Relaxed structures: Ge11Si3

In Ge11Si3, every Si atom was replaced by C or Sn. Each began in the structure of Ge11Si3, and the atoms and the lattice relaxed within its symmetry.

Ge11Si3 (Cm), relaxed in PBEsol:
{"group": "Cm", "cell": {"a": 13.167, "b": 3.972, "c": 11.907, "beta": 95.76}, "sites": [["Ge", "2a", 0.0025, 0, 0.9979], ["Ge", "2a", 0.036, 0, 0.3886], ["Ge", "2a", 0.107, 0.5, 0.6804], ["Ge", "2a", 0.1416, 0, 0.5707], ["Ge", "2a", 0.2168, 0.5, 0.8601], ["Ge", "2a", 0.2468, 0.5, 0.2489], ["Ge", "2a", 0.2842, 0, 0.1401], ["Ge", "2a", 0.3219, 0, 0.5372], ["Ge", "2a", 0.3568, 0.5, 0.4278], ["Ge", "2a", 0.4275, 0, 0.7192], ["Ge", "2a", 0.4657, 0, 0.1075], ["Si", "2a", 0.0706, 0.5, 0.2844], ["Si", "2a", 0.1794, 0, 0.9633], ["Si", "2a", 0.3932, 0.5, 0.8237]]}

Ge11C3 (Cm), relaxed in PBEsol:
{"group": "Cm", "cell": {"a": 12.09, "b": 3.649, "c": 11.18, "beta": 95.6}, "sites": [["C", "2a", 0.0617, 0.5, 0.2726], ["C", "2a", 0.1894, 0, 0.9552], ["C", "2a", 0.3997, 0.5, 0.8458], ["Ge", "2a", 0.0229, 0, 0.9843], ["Ge", "2a", 0.034, 0, 0.3575], ["Ge", "2a", 0.1084, 0.5, 0.6931], ["Ge", "2a", 0.1296, 0, 0.5609], ["Ge", "2a", 0.2205, 0.5, 0.2431], ["Ge", "2a", 0.2363, 0.5, 0.8764], ["Ge", "2a", 0.2724, 0, 0.1189], ["Ge", "2a", 0.3257, 0, 0.5534], ["Ge", "2a", 0.3508, 0.5, 0.421], ["Ge", "2a", 0.423, 0, 0.7565], ["Ge", "2a", 0.4757, 0, 0.1113]]}

Ge11Sn3 (Cm), relaxed in PBEsol:
{"group": "Cm", "cell": {"a": 13.743, "b": 4.144, "c": 12.47, "beta": 95.8}, "sites": [["Ge", "2a", 0.0345, 0, 0.4058], ["Ge", "2a", 0.1076, 0.5, 0.6722], ["Ge", "2a", 0.1464, 0, 0.5733], ["Ge", "2a", 0.2063, 0.5, 0.8478], ["Ge", "2a", 0.2606, 0.5, 0.2539], ["Ge", "2a", 0.2908, 0, 0.1513], ["Ge", "2a", 0.32, 0, 0.5309], ["Ge", "2a", 0.3582, 0.5, 0.4314], ["Ge", "2a", 0.432, 0, 0.6988], ["Ge", "2a", 0.4602, 0, 0.1068], ["Ge", "2a", 0.4916, 0.5, 0.0061], ["Sn", "2a", 0.0742, 0.5, 0.2902], ["Sn", "2a", 0.1757, 0, 0.9675], ["Sn", "2a", 0.3918, 0.5, 0.8141]]}
